Relaxed structures: BN

In strained BN, one N atom in 16 was replaced by C, O or Si. All runs used one cell of 32 atoms, in which the atoms and the lattice normal to the strained plane relaxed.

BN (Cmc21), under +1.6% of biaxial strain in the (11-20) plane, relaxed in PBEsol (VASP):
{"group": "Cmc2_1", "cell": {"a": 2.534, "b": 4.474, "c": 4.273}, "sites": [["B", "4a", 0, 0.3332, 0.4998], ["N", "4a", 0, 0.3341, 0.1252]]}

C substituting for N in BN (Cmc21), under +1.6% of biaxial strain in the (11-20) plane, 1 in 16, relaxed in PBEsol (VASP):
32
Lattice="-4.2726 4.4742 0 -4.2726 -4.4742 0 4.2726 0 5.0775" pbc="T T T"
B -4.268 1.489 0.003
B -4.272 -0.741 1.269
C -2.688 -0.734 1.269
B 0.002 -0.743 1.269
B -6.409 0.752 1.269
N -4.829 0.754 1.269
B -2.12 0.752 1.269
N -0.523 0.753 1.269
N -2.677 3.733 1.269
N -2.674 -2.988 2.547
N -4.828 -1.499 2.546
B -2.116 -1.504 2.542
N -0.526 -1.5 2.546
B -4.268 1.489 2.536
N -2.675 1.505 2.544
B 0.005 1.495 2.54
B -2.133 2.981 2.541
N -0.538 -3.735 3.809
B -4.268 -0.748 3.803
N -2.677 -0.74 3.81
B 0.005 -0.748 3.813
N 1.595 -0.74 3.806
B -2.133 0.742 3.802
N -0.538 0.74 3.808
B 2.139 0.742 3.814
B 0.005 -2.979 5.076
B -2.133 -1.494 5.075
N -0.556 -1.499 5.07
B 2.157 -1.504 5.075
N -2.674 1.486 5.069
N 1.598 1.505 5.073
N -0.526 2.974 5.07

O substituting for N in BN (Cmc21), under +1.6% of biaxial strain in the (11-20) plane, 1 in 16, spin-polarized, relaxed in PBEsol (VASP):
32
Lattice="-4.2726 4.4742 0 -4.2726 -4.4742 0 4.2726 0 5.0742" pbc="T T T"
B -6.411 -1.495 0.002
B -4.269 1.484 0
N -4.829 2.979 0.007
O -2.76 -0.976 1.269
B -4.304 -0.792 1.269
B -0.021 -0.738 1.269
B -6.404 0.727 1.269
N -4.781 0.719 1.269
N -0.513 0.774 1.269
B -1.988 1.144 1.269
N -2.689 3.74 1.269
N -4.811 -1.497 2.549
N -0.556 -1.495 2.53
B -4.269 1.484 2.537
B 0.022 1.489 2.545
B -2.138 2.979 2.535
N -2.657 -3.009 2.555
B -2.144 -1.54 2.559
N -2.684 1.527 2.563
N -0.535 -3.734 3.811
B -4.275 -0.74 3.806
N -2.68 -0.735 3.772
B -0.002 -0.74 3.805
N 1.592 -0.735 3.839
B -2.134 0.737 3.782
N -0.535 0.74 3.8
B 2.139 0.737 3.83
N 1.588 1.527 5.049
B 0.022 -2.985 5.067
N -0.538 -1.497 5.062
B 2.129 -1.54 5.053
N -2.657 1.465 5.056

Si substituting for N in BN (Cmc21), under +1.6% of biaxial strain in the (11-20) plane, 1 in 16, spin-polarized, relaxed in PBEsol (VASP):
32
Lattice="-4.2726 4.4742 0 -4.2726 -4.4742 0 4.2726 0 5.1606" pbc="T T T"
B -4.261 1.483 0
B -4.507 -0.738 1.29
Si -2.687 -0.72 1.29
B 0.007 -0.729 1.29
B -6.436 0.758 1.29
N -4.882 0.786 1.29
N -0.465 0.806 1.29
B -2.029 0.971 1.29
N -2.692 3.74 1.29
N -2.667 -3.036 2.63
N -4.881 -1.497 2.608
N -0.486 -1.512 2.616
B -4.261 1.483 2.58
N -2.671 1.548 2.601
B 0.013 1.507 2.595
B -2.17 2.998 2.601
B -2.016 -1.654 2.759
B -4.269 -0.748 3.847
N -2.677 -0.745 3.849
B -2.128 0.722 3.837
N -0.531 -3.739 3.876
B 0.004 -0.748 3.894
N 1.595 -0.745 3.892
N -0.531 0.735 3.865
B 2.145 0.722 3.904
B 2.257 -1.654 4.982
B 0.013 -2.967 5.146
B -2.17 -1.477 5.14
N -0.608 -1.497 5.133
N -2.667 1.438 5.111
N 1.602 1.548 5.14
N -0.486 2.962 5.125
